Relaxed structures: Co3Pt2Fe3

In Co3Pt2Fe3, every Co atom was replaced by Mn or Pd. Each began in the structure of Co3Pt2Fe3, and the atoms and the lattice relaxed within its symmetry.

Mn3Pt2Fe3 (R-3m), spin-polarized, not the ground state, unstable to distortion according to a learned potential, relaxed in HSE06:
{"group": "R-3m", "cell": {"a": 4.319, "c": 21.965}, "sites": [["Fe", "3a", 0, 0, 0], ["Fe", "6c", 0, 0, 0.3714], ["Mn", "3b", 0, 0, 0.5], ["Mn", "6c", 0, 0, 0.1221], ["Pt", "6c", 0, 0, 0.2495]]}

Pd3Pt2Fe3 (R-3m), spin-polarized, not the ground state, unstable to distortion according to a learned potential, relaxed in PBEsol:
{"group": "R-3m", "cell": {"a": 4.288, "c": 20.963}, "sites": [["Fe", "3a", 0, 0, 0], ["Fe", "6c", 0, 0, 0.3794], ["Pd", "3b", 0, 0, 0.5], ["Pd", "6c", 0, 0, 0.1241], ["Pt", "6c", 0, 0, 0.262]]}

Pd3Pt2Fe3 (R-3m), spin-polarized, not the ground state, unstable to distortion according to a learned potential, relaxed in HSE06:
{"group": "R-3m", "cell": {"a": 4.347, "c": 21.22}, "sites": [["Fe", "3a", 0, 0, 0], ["Fe", "6c", 0, 0, 0.3793], ["Pd", "3b", 0, 0, 0.5], ["Pd", "6c", 0, 0, 0.1251], ["Pt", "6c", 0, 0, 0.2614]]}

Pd3Pt2Fe3 (R-3m), held on the lattice of Co3Pt2Fe3, spin-polarized, relaxed in r2SCAN:
{"group": "R-3m", "cell": {"a": 4.162, "c": 20.42}, "sites": [["Fe", "3a", 0, 0, 0], ["Fe", "6c", 0, 0, 0.3788], ["Pd", "3b", 0, 0, 0.5], ["Pd", "6c", 0, 0, 0.1249], ["Pt", "6c", 0, 0, 0.261]]}

Pd3Pt2Fe3 (R-3m), held on the lattice of Co3Pt2Fe3, spin-polarized, relaxed in PBEsol:
{"group": "R-3m", "cell": {"a": 4.11, "c": 20.107}, "sites": [["Fe", "3a", 0, 0, 0], ["Fe", "6c", 0, 0, 0.3788], ["Pd", "3b", 0, 0, 0.5], ["Pd", "6c", 0, 0, 0.1245], ["Pt", "6c", 0, 0, 0.2608]]}

Pd3Pt2Fe3 (R-3m), held on the lattice of Co3Pt2Fe3, spin-polarized, relaxed in HSE06:
{"group": "R-3m", "cell": {"a": 4.2, "c": 20.888}, "sites": [["Fe", "3a", 0, 0, 0], ["Fe", "6c", 0, 0, 0.3787], ["Pd", "3b", 0, 0, 0.5], ["Pd", "6c", 0, 0, 0.1253], ["Pt", "6c", 0, 0, 0.2609]]}
